Relaxed structures: Cr3Mn3O8

In Cr3Mn3O8, one Cr atom in 6 (site 1 of 2) was replaced by V, Ta or W. All runs used one cell of 28 atoms, in which the atoms and the lattice relaxed.

Cr3Mn3O8 (C2/m), spin-polarized, not the ground state, relaxed in r2SCAN+rVV10:
{"group": "C2/m", "cell": {"a": 10.353, "b": 5.947, "c": 5.903, "beta": 123.95}, "sites": [["Cr", "2c", 0, 0, 0.5], ["Cr", "4f", 0.25, 0.25, 0.5], ["Mn", "2a", 0, 0, 0], ["Mn", "4i", 0.1206, 0.5, 0.8768], ["O", "4i", 0.2324, 0, 0.7093], ["O", "4i", 0.246, 0.5, 0.7169], ["O", "8j", 0.0175, 0.2214, 0.2615]]}

Cr3Mn3O8 (C2/m), spin-polarized, not the ground state, relaxed in HISS:
{"group": "C2/m", "cell": {"a": 10.374, "b": 5.949, "c": 5.901, "beta": 123.97}, "sites": [["Cr", "2c", 0, 0, 0.5], ["Cr", "4f", 0.25, 0.25, 0.5], ["Mn", "2a", 0, 0, 0], ["Mn", "4i", 0.1209, 0.5, 0.8765], ["O", "4i", 0.2308, 0, 0.7058], ["O", "4i", 0.2462, 0.5, 0.7138], ["O", "8j", 0.0179, 0.2174, 0.2599]]}

V substituting for Cr (site 1 of 2) in Cr3Mn3O8 (C2/m), 1 in 6, spin-polarized, not the ground state, relaxed in r2SCAN:
{"group": "C2/m", "cell": {"a": 10.429, "b": 5.961, "c": 10.521, "beta": 111.26}, "sites": [["Cr", "2d", 0, 0.5, 0.5], ["Cr", "4e", 0.25, 0.25, 0], ["Cr", "4f", 0.25, 0.25, 0.5], ["Mn", "4i", 0.0673, 0, 0.6875], ["Mn", "4i", 0.0675, 0.5, 0.1885], ["Mn", "4i", 0.2497, 0.5, 0.7501], ["O", "4i", 0.1275, 0.5, 0.3956], ["O", "4i", 0.1318, 0, 0.8936], ["O", "4i", 0.1378, 0.5, 0.8896], ["O", "4i", 0.1383, 0, 0.3904], ["O", "8j", 0.1367, 0.2225, 0.1186], ["O", "8j", 0.1369, 0.2786, 0.6186], ["V", "2a", 0, 0, 0]]}

V substituting for Cr (site 1 of 2) in Cr3Mn3O8 (C2/m), 1 in 6, spin-polarized, not the ground state, relaxed in PBEsol:
{"group": "C2/m", "cell": {"a": 10.322, "b": 5.927, "c": 10.392, "beta": 110.89}, "sites": [["Cr", "2a", 0, 0, 0], ["Cr", "4e", 0.25, 0.25, 0], ["Cr", "4f", 0.25, 0.25, 0.5], ["Mn", "4i", 0.0663, 0.5, 0.1869], ["Mn", "4i", 0.0672, 0, 0.6885], ["Mn", "4i", 0.2498, 0, 0.2502], ["O", "4i", 0.1284, 0, 0.8947], ["O", "4i", 0.1296, 0.5, 0.3938], ["O", "4i", 0.1382, 0, 0.3875], ["O", "4i", 0.1388, 0.5, 0.8877], ["O", "8j", 0.1346, 0.2761, 0.6181], ["O", "8j", 0.1355, 0.2239, 0.1184], ["V", "2d", 0, 0.5, 0.5]]}

V substituting for Cr (site 1 of 2) in Cr3Mn3O8 (C2/m), 1 in 6, spin-polarized, not the ground state, relaxed in r2SCAN+rVV10:
{"group": "C2/m", "cell": {"a": 10.402, "b": 5.945, "c": 10.493, "beta": 111.24}, "sites": [["Cr", "2d", 0, 0.5, 0.5], ["Cr", "4e", 0.25, 0.25, 0], ["Cr", "4f", 0.25, 0.25, 0.5], ["Mn", "4i", 0.0673, 0, 0.6875], ["Mn", "4i", 0.0676, 0.5, 0.1886], ["Mn", "4i", 0.2497, 0.5, 0.7502], ["O", "4i", 0.1274, 0.5, 0.3955], ["O", "4i", 0.1317, 0, 0.8934], ["O", "4i", 0.1377, 0.5, 0.8894], ["O", "4i", 0.1382, 0, 0.3901], ["O", "8j", 0.1366, 0.2229, 0.1187], ["O", "8j", 0.1368, 0.2782, 0.6186], ["V", "2a", 0, 0, 0]]}

V substituting for Cr (site 1 of 2) in Cr3Mn3O8 (C2/m), 1 in 6, spin-polarized, not the ground state, relaxed in HISS:
{"group": "C2/m", "cell": {"a": 10.392, "b": 5.955, "c": 10.502, "beta": 110.98}, "sites": [["Cr", "2a", 0, 0, 0], ["Cr", "4e", 0.25, 0.25, 0], ["Cr", "4f", 0.25, 0.25, 0.5], ["Mn", "4i", 0.0669, 0.5, 0.1875], ["Mn", "4i", 0.0678, 0, 0.6889], ["Mn", "4i", 0.2485, 0, 0.2493], ["O", "4i", 0.1283, 0, 0.8974], ["O", "4i", 0.1292, 0.5, 0.3964], ["O", "4i", 0.1387, 0, 0.3939], ["O", "4i", 0.1396, 0.5, 0.8931], ["O", "8j", 0.1373, 0.2174, 0.1196], ["O", "8j", 0.1402, 0.2814, 0.6221], ["V", "2d", 0, 0.5, 0.5]]}

V substituting for Cr (site 1 of 2) in Cr3Mn3O8 (C2/m), 1 in 6, spin-polarized, not the ground state, relaxed in HSE06:
{"group": "C2/m", "cell": {"a": 10.411, "b": 5.968, "c": 10.527, "beta": 111.02}, "sites": [["Cr", "2a", 0, 0, 0], ["Cr", "4e", 0.25, 0.25, 0], ["Cr", "4f", 0.25, 0.25, 0.5], ["Mn", "4i", 0.0671, 0.5, 0.1876], ["Mn", "4i", 0.0678, 0, 0.6889], ["Mn", "4i", 0.2487, 0, 0.2494], ["O", "4i", 0.1281, 0, 0.897], ["O", "4i", 0.1293, 0.5, 0.3959], ["O", "4i", 0.1383, 0, 0.3936], ["O", "4i", 0.139, 0.5, 0.893], ["O", "8j", 0.1372, 0.2182, 0.1194], ["O", "8j", 0.1396, 0.2805, 0.6216], ["V", "2d", 0, 0.5, 0.5]]}

Ta substituting for Cr (site 1 of 2) in Cr3Mn3O8 (C2/m), 1 in 6, spin-polarized, not the ground state, relaxed in r2SCAN:
{"group": "C2/m", "cell": {"a": 10.43, "b": 6.021, "c": 10.676, "beta": 108.36}, "sites": [["Cr", "2d", 0, 0.5, 0.5], ["Cr", "4e", 0.25, 0.25, 0], ["Cr", "4f", 0.25, 0.25, 0.5], ["Mn", "4i", 0.0547, 0, 0.6717], ["Mn", "4i", 0.0595, 0.5, 0.1966], ["Mn", "4i", 0.2407, 0.5, 0.7424], ["O", "4i", 0.13, 0, 0.8939], ["O", "4i", 0.1327, 0.5, 0.3953], ["O", "4i", 0.1467, 0.5, 0.894], ["O", "4i", 0.1467, 0, 0.3896], ["O", "8j", 0.1217, 0.2316, 0.1072], ["O", "8j", 0.1245, 0.2697, 0.6076], ["Ta", "2a", 0, 0, 0]]}

Ta substituting for Cr (site 1 of 2) in Cr3Mn3O8 (C2/m), 1 in 6, spin-polarized, not the ground state, relaxed in PBEsol:
{"group": "C2/m", "cell": {"a": 10.246, "b": 5.985, "c": 10.452, "beta": 107.5}, "sites": [["Cr", "2a", 0, 0, 0], ["Cr", "4e", 0.25, 0.25, 0], ["Cr", "4f", 0.25, 0.25, 0.5], ["Mn", "4i", 0.0575, 0.5, 0.1807], ["Mn", "4i", 0.0577, 0, 0.6966], ["Mn", "4i", 0.2454, 0, 0.2455], ["O", "4i", 0.1353, 0.5, 0.3898], ["O", "4i", 0.1354, 0, 0.8965], ["O", "4i", 0.1476, 0.5, 0.8861], ["O", "4i", 0.1487, 0, 0.3875], ["O", "8j", 0.1223, 0.2662, 0.6135], ["O", "8j", 0.123, 0.228, 0.111], ["Ta", "2d", 0, 0.5, 0.5]]}

Ta substituting for Cr (site 1 of 2) in Cr3Mn3O8 (C2/m), 1 in 6, spin-polarized, not the ground state, relaxed in r2SCAN+rVV10:
{"group": "C2/m", "cell": {"a": 10.4, "b": 6.003, "c": 10.642, "beta": 108.34}, "sites": [["Cr", "2d", 0, 0.5, 0.5], ["Cr", "4e", 0.25, 0.25, 0], ["Cr", "4f", 0.25, 0.25, 0.5], ["Mn", "4i", 0.055, 0, 0.6729], ["Mn", "4i", 0.0597, 0.5, 0.197], ["Mn", "4i", 0.2407, 0.5, 0.7426], ["O", "4i", 0.1301, 0, 0.8935], ["O", "4i", 0.1328, 0.5, 0.3954], ["O", "4i", 0.1463, 0.5, 0.894], ["O", "4i", 0.1465, 0, 0.3893], ["O", "8j", 0.1219, 0.232, 0.1075], ["O", "8j", 0.1244, 0.2693, 0.6078], ["Ta", "2a", 0, 0, 0]]}

Ta substituting for Cr (site 1 of 2) in Cr3Mn3O8 (C2/m), 1 in 6, spin-polarized, not the ground state, relaxed in HISS:
{"group": "C2/m", "cell": {"a": 10.431, "b": 6.014, "c": 10.68, "beta": 108.44}, "sites": [["Cr", "2d", 0, 0.5, 0.5], ["Cr", "4e", 0.25, 0.25, 0], ["Cr", "4f", 0.25, 0.25, 0.5], ["Mn", "4i", 0.0543, 0, 0.6691], ["Mn", "4i", 0.0592, 0.5, 0.1959], ["Mn", "4i", 0.2411, 0.5, 0.742], ["O", "4i", 0.1297, 0, 0.8958], ["O", "4i", 0.1326, 0.5, 0.3959], ["O", "4i", 0.1477, 0, 0.3912], ["O", "4i", 0.1481, 0.5, 0.8958], ["O", "8j", 0.1216, 0.2297, 0.1054], ["O", "8j", 0.1249, 0.2714, 0.6065], ["Ta", "2a", 0, 0, 0]]}

Ta substituting for Cr (site 1 of 2) in Cr3Mn3O8 (C2/m), 1 in 6, spin-polarized, not the ground state, relaxed in HSE06:
{"group": "C2/m", "cell": {"a": 10.444, "b": 6.027, "c": 10.7, "beta": 108.44}, "sites": [["Cr", "2d", 0, 0.5, 0.5], ["Cr", "4e", 0.25, 0.25, 0], ["Cr", "4f", 0.25, 0.25, 0.5], ["Mn", "4i", 0.0542, 0, 0.6689], ["Mn", "4i", 0.0591, 0.5, 0.196], ["Mn", "4i", 0.2411, 0.5, 0.7421], ["O", "4i", 0.1299, 0, 0.8953], ["O", "4i", 0.1326, 0.5, 0.3957], ["O", "4i", 0.1475, 0, 0.391], ["O", "4i", 0.1478, 0.5, 0.8952], ["O", "8j", 0.1217, 0.2305, 0.106], ["O", "8j", 0.1248, 0.2711, 0.6067], ["Ta", "2a", 0, 0, 0]]}

W substituting for Cr (site 1 of 2) in Cr3Mn3O8 (C2/m), 1 in 6, spin-polarized, not the ground state, relaxed in r2SCAN:
{"group": "C2/m", "cell": {"a": 10.326, "b": 6.044, "c": 10.404, "beta": 108.28}, "sites": [["Cr", "2a", 0, 0, 0], ["Cr", "4e", 0.25, 0.25, 0], ["Cr", "4f", 0.25, 0.25, 0.5], ["Mn", "4i", 0.0563, 0, 0.6925], ["Mn", "4i", 0.0608, 0.5, 0.1816], ["Mn", "4i", 0.2469, 0.5, 0.75], ["O", "4i", 0.1353, 0, 0.8968], ["O", "4i", 0.1363, 0.5, 0.3909], ["O", "4i", 0.1472, 0.5, 0.8821], ["O", "4i", 0.1521, 0, 0.3825], ["O", "8j", 0.1257, 0.2255, 0.1126], ["O", "8j", 0.1262, 0.2603, 0.614], ["W", "2d", 0, 0.5, 0.5]]}

W substituting for Cr (site 1 of 2) in Cr3Mn3O8 (C2/m), 1 in 6, spin-polarized, not the ground state, relaxed in PBEsol:
{"group": "C2/m", "cell": {"a": 10.131, "b": 6.023, "c": 10.348, "beta": 108.81}, "sites": [["Cr", "2d", 0, 0.5, 0.5], ["Cr", "4e", 0.25, 0.25, 0], ["Cr", "4f", 0.25, 0.25, 0.5], ["Mn", "4i", 0.0553, 0.5, 0.1943], ["Mn", "4i", 0.0654, 0, 0.6819], ["Mn", "4i", 0.2406, 0, 0.2464], ["O", "4i", 0.1349, 0.5, 0.3968], ["O", "4i", 0.1359, 0, 0.8875], ["O", "4i", 0.144, 0, 0.3824], ["O", "4i", 0.1532, 0.5, 0.882], ["O", "8j", 0.1233, 0.2441, 0.1146], ["O", "8j", 0.1274, 0.2763, 0.6148], ["W", "2a", 0, 0, 0]]}

W substituting for Cr (site 1 of 2) in Cr3Mn3O8 (C2/m), 1 in 6, spin-polarized, not the ground state, relaxed in r2SCAN+rVV10:
{"group": "C2/m", "cell": {"a": 10.293, "b": 6.028, "c": 10.375, "beta": 108.27}, "sites": [["Cr", "2a", 0, 0, 0], ["Cr", "4e", 0.25, 0.25, 0], ["Cr", "4f", 0.25, 0.25, 0.5], ["Mn", "4i", 0.0562, 0, 0.6928], ["Mn", "4i", 0.0611, 0.5, 0.1818], ["Mn", "4i", 0.2468, 0.5, 0.7498], ["O", "4i", 0.1354, 0, 0.8967], ["O", "4i", 0.1365, 0.5, 0.3906], ["O", "4i", 0.1468, 0.5, 0.8823], ["O", "4i", 0.1519, 0, 0.3827], ["O", "8j", 0.1257, 0.2254, 0.1129], ["O", "8j", 0.1262, 0.2599, 0.6143], ["W", "2d", 0, 0.5, 0.5]]}
